Hf3ZrW2Si6C12 (P31m)

This crystal was built from HfTaSi2C4 (P3m1; itself made from SiC by substitution) by replacing Ta by Zr, then replacing 66.7% of the Zr by W in an ordered pattern.

Method
VASP relaxed the cell in r2SCAN, with PBE PAW potentials (C, Si, Zr_sv, Hf_pv, W_sv), a 520 eV cutoff, Gaussian smearing of 0.1 eV. A copy was also relaxed with PBEsol (VASP).

Computing times, on virtual CPUs of a shared Intel Xeon server
Method | k-points | One run
r2SCAN (VASP) | 7×7×3 | 2.5 min on 8 CPUs
PBEsol (VASP) | 7×7×3 | 3.1 min on 6 CPUs
HSE06 (VASP) | 4×4×2 | 24 min on 16 CPUs
One run is the wall time to compute the 24-atom cell from scratch, at fixed geometry with those k-points, plus any analysis of its bands, orbitals and charges, which differs between methods.

The formation energy's elemental references include diamond-cubic C. Optical values are for the mean permittivity over polarisations, from direct transitions, broadened by 0.1 eV or more, and lack excitons, local fields and phonons. They have a k-mesh of their own (10×10×4), which can leave them a few per cent off. Free electrons have Gaussian fillings of 0.2 eV here, and an assumed damping of 0.1 eV. In tests on known metals, the reflectance of orange or red light was typically 5 points off, but up to 30 in coloured ones such as copper and gold.

Properties
Method | Formation energy (eV/atom) | Volume per atom (Å³) | Reflectance at 589 nm (%) | Refractive index at 589 nm
r2SCAN | −0.081 | 12.60 | 31.1 | 3.09
PBEsol | 0.032 | 12.48 | 35.5 | 3.25

It has no band gap in r2SCAN.

Stability
At 0 K, the machine-learned potential PET-OMat-S finds no imaginary vibration at the zone centre. Its r2SCAN energy of mixing from HfZrSi2C4 and HfWSi2C4 in the P3m1 structure is −10 meV/atom.

Structure
{"space_group": "P31m (No. 157)", "abc_angstrom": [5.642, 5.642, 10.972], "angles": [90, 90, 120], "sites": [["C", "3c", 0, 0.3652, 0.2252], ["C", "3c", 0, 0.6683, 0.7763], ["C", "2b", 0.3333, 0.6667, 0.4856], ["C", "1a", 0, 0, 0.4953], ["C", "2b", 0.3333, 0.6667, 0.9993], ["C", "1a", 0, 0, 0.0077], ["Si", "3c", 0, 0.3396, 0.0538], ["Si", "2b", 0.3333, 0.6667, 0.8243], ["Si", "1a", 0, 0, 0.8266], ["Hf", "3c", 0, 0.6665, 0.5718], ["W", "2b", 0.3333, 0.6667, 0.3078], ["Zr", "1a", 0, 0, 0.2986]]}